GaAl3As2Bi2 (Cm)

This crystal was modelled from GaAl3As2Sb2 (Cm; itself made from AlAs by substitution) by replacing Sb by Bi.

We optimised the atoms and lattice with plane-wave r2SCAN in our DFT code, keeping the symmetry. We then ran LAK (VASP) on the result. For comparison we relaxed it with PBEsol (our DFT code) and the machine-learned potential PET-OMAD-S.

Computing times, on virtual CPUs of a shared AMD EPYC server
Method | k-points | One run
r2SCAN (our DFT code) | 7×7×4 | 2 min on 1 CPU
PBEsol (our DFT code) | 7×7×4 | 70 s on 1 CPU
LAK (VASP) | 7×7×4 | not given
HSE06 (VASP) | 4×4×2 | not given
PET-OMAD-S | n/a | under 1 s on 1 CPU
One run is the wall time to compute the 8-atom cell from scratch, at fixed geometry with those k-points, plus any analysis of its bands, orbitals and charges, which differs between methods. Semilocal runs correct the energies, forces and stresses of HSE06 (VASP) for a coarse k-mesh, and a single run's time leaves them out.

Spin-orbit coupling is left out of the properties listed below, though the crystal holds Bi.

Band gap (eV): r2SCAN gives 0.00, PBEsol gives 0.00, LAK gives 0.15
Formation energy (eV/atom): r2SCAN gives −0.231, PBEsol gives −0.098, PET-OMAD-S gives −0.099
Volume per atom (Å³): r2SCAN gives 27.22, PBEsol gives 27.08, PET-OMAD-S gives 27.03
Bulk modulus (GPa): PBEsol gives 54, PET-OMAD-S gives 52
Shear modulus (GPa): PBEsol gives 28, PET-OMAD-S gives 24
Debye temperature from elasticity (K): PBEsol gives 247, PET-OMAD-S gives 232

It has no band gap in r2SCAN. VdW-DF2 in the program VASP disagrees on the volume per atom, giving 30.40 Å³.

At 0 K, r2SCAN finds no imaginary vibration at the zone centre.

The crystal is monoclinic (Cm). Its primitive cell in extended XYZ format, in Å:
8
Lattice="7.0833 -2.1239 0.0051 7.0833 2.1239 0.0051 -1.2826 0 7.236" pbc="T T T"
Al 0.146 0 0.032
Al 6.585 0 3.639
Al 2.407 0 5.407
Ga 10.167 0 1.788
As -0.017 0 4.971
As 7.732 0 1.361
Bi 10.332 0 6.79
Bi 3.88 0 3.179